Relaxed structures: In4As3Bi

In In4As3Bi, every As atom was replaced by P or Sb. Each began in the structure of In4As3Bi, and the atoms and the lattice relaxed within its symmetry.

In4As3Bi (P-43m), relaxed in AM05 (VASP):
{"group": "P-43m", "cell": {"a": 6.265}, "sites": [["As", "3c", 0, 0.5, 0.5], ["Bi", "1a", 0, 0, 0], ["In", "4e", 0.2611, 0.2611, 0.2611]]}

In4As3Bi (P-43m), relaxed in mBEEF (VASP):
{"group": "P-43m", "cell": {"a": 6.276}, "sites": [["As", "3c", 0, 0.5, 0.5], ["Bi", "1a", 0, 0, 0], ["In", "4e", 0.2605, 0.2605, 0.2605]]}

In4As3Bi (P-43m), relaxed in revTPSS (VASP):
{"group": "P-43m", "cell": {"a": 6.275}, "sites": [["As", "3c", 0, 0.5, 0.5], ["Bi", "1a", 0, 0, 0], ["In", "4e", 0.2612, 0.2612, 0.2612]]}

In4As3Bi (P-43m), relaxed in revPBE0 (VASP):
{"group": "P-43m", "cell": {"a": 6.292}, "sites": [["As", "3c", 0, 0.5, 0.5], ["Bi", "1a", 0, 0, 0], ["In", "4e", 0.2609, 0.2609, 0.2609]]}

In4As3Bi (P-43m), relaxed in PBEsol+D3 (SIESTA):
{"group": "P-43m", "cell": {"a": 6.229}, "sites": [["As", "3c", 0, 0.5, 0.5], ["Bi", "1a", 0, 0, 0], ["In", "4e", 0.2611, 0.2611, 0.2611]]}

In4P3Bi (P-43m), relaxed in AM05 (VASP):
{"group": "P-43m", "cell": {"a": 6.099}, "sites": [["Bi", "1a", 0, 0, 0], ["In", "4e", 0.2649, 0.2649, 0.2649], ["P", "3c", 0, 0.5, 0.5]]}

In4P3Bi (P-43m), relaxed in mBEEF (VASP):
{"group": "P-43m", "cell": {"a": 6.127}, "sites": [["Bi", "1a", 0, 0, 0], ["In", "4e", 0.2636, 0.2636, 0.2636], ["P", "3c", 0, 0.5, 0.5]]}

In4P3Bi (P-43m), relaxed in revTPSS (VASP):
{"group": "P-43m", "cell": {"a": 6.123}, "sites": [["Bi", "1a", 0, 0, 0], ["In", "4e", 0.2648, 0.2648, 0.2648], ["P", "3c", 0, 0.5, 0.5]]}

In4P3Bi (P-43m), relaxed in HSE06 (VASP):
{"group": "P-43m", "cell": {"a": 6.1}, "sites": [["Bi", "1a", 0, 0, 0], ["In", "4e", 0.264, 0.264, 0.264], ["P", "3c", 0, 0.5, 0.5]]}

In4P3Bi (P-43m), relaxed in revPBE0 (VASP):
{"group": "P-43m", "cell": {"a": 6.123}, "sites": [["Bi", "1a", 0, 0, 0], ["In", "4e", 0.2639, 0.2639, 0.2639], ["P", "3c", 0, 0.5, 0.5]]}

In4P3Bi (P-43m), relaxed in PBEsol+D3 (SIESTA):
{"group": "P-43m", "cell": {"a": 6.077}, "sites": [["Bi", "1a", 0, 0, 0], ["In", "4e", 0.265, 0.265, 0.265], ["P", "3c", 0, 0.5, 0.5]]}

In4Sb3Bi (P-43m), relaxed in AM05 (VASP):
{"group": "P-43m", "cell": {"a": 6.593}, "sites": [["Bi", "1a", 0, 0, 0], ["In", "4e", 0.2533, 0.2533, 0.2533], ["Sb", "3c", 0, 0.5, 0.5]]}

In4Sb3Bi (P-43m), relaxed in mBEEF (VASP):
{"group": "P-43m", "cell": {"a": 6.598}, "sites": [["Bi", "1a", 0, 0, 0], ["In", "4e", 0.2538, 0.2538, 0.2538], ["Sb", "3c", 0, 0.5, 0.5]]}

In4Sb3Bi (P-43m), relaxed in revTPSS (VASP):
{"group": "P-43m", "cell": {"a": 6.597}, "sites": [["Bi", "1a", 0, 0, 0], ["In", "4e", 0.2534, 0.2534, 0.2534], ["Sb", "3c", 0, 0.5, 0.5]]}

In4Sb3Bi (P-43m), relaxed in PBEsol+D3 (SIESTA):
{"group": "P-43m", "cell": {"a": 6.547}, "sites": [["Bi", "1a", 0, 0, 0], ["In", "4e", 0.2533, 0.2533, 0.2533], ["Sb", "3c", 0, 0.5, 0.5]]}

In4P3Bi (P-43m), held on the lattice of In4As3Bi, relaxed in r2SCAN (our DFT code):
{"group": "P-43m", "cell": {"a": 6.272}, "sites": [["Bi", "1a", 0, 0, 0], ["In", "4e", 0.2641, 0.2641, 0.2641], ["P", "3c", 0, 0.5, 0.5]]}

In4P3Bi (P-43m), held on the lattice of In4As3Bi, relaxed in PBEsol (our DFT code):
{"group": "P-43m", "cell": {"a": 6.246}, "sites": [["Bi", "1a", 0, 0, 0], ["In", "4e", 0.2643, 0.2643, 0.2643], ["P", "3c", 0, 0.5, 0.5]]}

In4P3Bi (P-43m), held on the lattice of In4As3Bi, relaxed in AM05 (VASP):
{"group": "P-43m", "cell": {"a": 6.265}, "sites": [["Bi", "1a", 0, 0, 0], ["In", "4e", 0.2642, 0.2642, 0.2642], ["P", "3c", 0, 0.5, 0.5]]}

In4P3Bi (P-43m), held on the lattice of In4As3Bi, relaxed in mBEEF (VASP):
{"group": "P-43m", "cell": {"a": 6.276}, "sites": [["Bi", "1a", 0, 0, 0], ["In", "4e", 0.2632, 0.2632, 0.2632], ["P", "3c", 0, 0.5, 0.5]]}

In4P3Bi (P-43m), held on the lattice of In4As3Bi, relaxed in revTPSS (VASP):
{"group": "P-43m", "cell": {"a": 6.275}, "sites": [["Bi", "1a", 0, 0, 0], ["In", "4e", 0.2641, 0.2641, 0.2641], ["P", "3c", 0, 0.5, 0.5]]}

In4P3Bi (P-43m), held on the lattice of In4As3Bi, relaxed in HSE06 (VASP):
{"group": "P-43m", "cell": {"a": 6.266}, "sites": [["Bi", "1a", 0, 0, 0], ["In", "4e", 0.2639, 0.2639, 0.2639], ["P", "3c", 0, 0.5, 0.5]]}

In4P3Bi (P-43m), held on the lattice of In4As3Bi, relaxed in PBEsol+D3 (SIESTA):
{"group": "P-43m", "cell": {"a": 6.229}, "sites": [["Bi", "1a", 0, 0, 0], ["In", "4e", 0.2642, 0.2642, 0.2642], ["P", "3c", 0, 0.5, 0.5]]}
